Hexagonal CaSc2HfO6 from first principles

This crystal was built from CaLa2HfO6 (P-6m2; itself made from YScO3 by substitution) by replacing La by Sc.

How was it computed?
Structure relaxed by r2SCAN in the program VASP. Also run on that structure: the hybrid HSE06 (VASP). Relaxed separately: PBEsol (VASP).

Computing times, on virtual CPUs of a shared Intel Xeon server
Method | k-points | One run
r2SCAN (VASP) | 8×8×2 | not given
PBEsol (VASP) | 8×8×2 | not given
rSCAN (Quantum ESPRESSO) | 8×8×2 | 22 min on 2 CPUs
HSE06 (VASP) | 4×4×1 | not given
One run is the wall time to compute the 10-atom cell from scratch, at fixed geometry with those k-points, plus any analysis of its bands, orbitals and charges, which differs between methods.

A machine-learned potential finds that this structure, once disturbed, distorts and gains at least 186 meV per atom. Optical values are for the mean permittivity over polarisations, from direct transitions, broadened by 0.1 eV or more, and lack excitons, local fields and phonons. They have a k-mesh of their own (14×14×4), which can leave them a few per cent off. For HSE06 they come from the transitions of r2SCAN, all moved by the difference between the direct gaps, which can jump by a few tenths of an eV where that gap changes its k-point or its bands. The onset of absorption is not the band gap. In tests on known crystals, it was typically 23% too low in PBEsol and 8% too low in r2SCAN, but 9% too high with the hybrid HSE06. In tests on transparent crystals, the index at 589 nm was typically 11% too high in PBEsol and 6% too high in r2SCAN, and 3 or 4% off with the hybrid HSE06. In tests on known crystals, the index and extinction at 193 nm were typically 0.1 off, and at times 0.6. A method whose gap is too narrow can find absorption in a crystal that is really transparent at that wavelength.

What does the calculation predict?
Property | Method and value
Band gap (eV) | r2SCAN gives 0.07, HSE06 gives 1.09, PBEsol gives 0.00
Formation energy (eV/atom) | r2SCAN gives −3.374, PBEsol gives −3.170
Volume per atom (Å³) | r2SCAN gives 13.27, PBEsol gives 13.06
Onset of strong absorption (10 per μm), in eV | r2SCAN gives 4.28, HSE06 gives 5.26
Reflectance at 589 nm (%) | r2SCAN gives 13.7, HSE06 gives 11.9, PBEsol gives 14.7
Refractive index at 589 nm | r2SCAN gives 2.18, HSE06 gives 2.05, PBEsol gives 2.24
Extinction coefficient at 193 nm | r2SCAN gives 0.94, HSE06 gives 0.69, PBEsol gives 1.41

The r2SCAN gap is so narrow that the bands may be crossed or inverted.

Where are the atoms?
The crystal is hexagonal (P-6m2). Its primitive cell in extended XYZ format, in Å:
10
Lattice="3.558 0 0 -1.779 3.0814 0 0 0 12.107" pbc="T T T"
O 1.779 1.027 3.74
O 1.779 1.027 8.367
O 0 0 6.053
O 0 0 0
O 0 2.054 1.976
O 0 2.054 10.131
Ca 1.779 1.027 6.053
Sc 0 0 3.247
Sc 0 0 8.86
Hf 0 2.054 0

Ca has 5 O at 2.05 to 2.31 Å; Hf has 5 O at 1.98 to 2.05 Å; Sc has 6 O at 2.11 to 2.42 Å.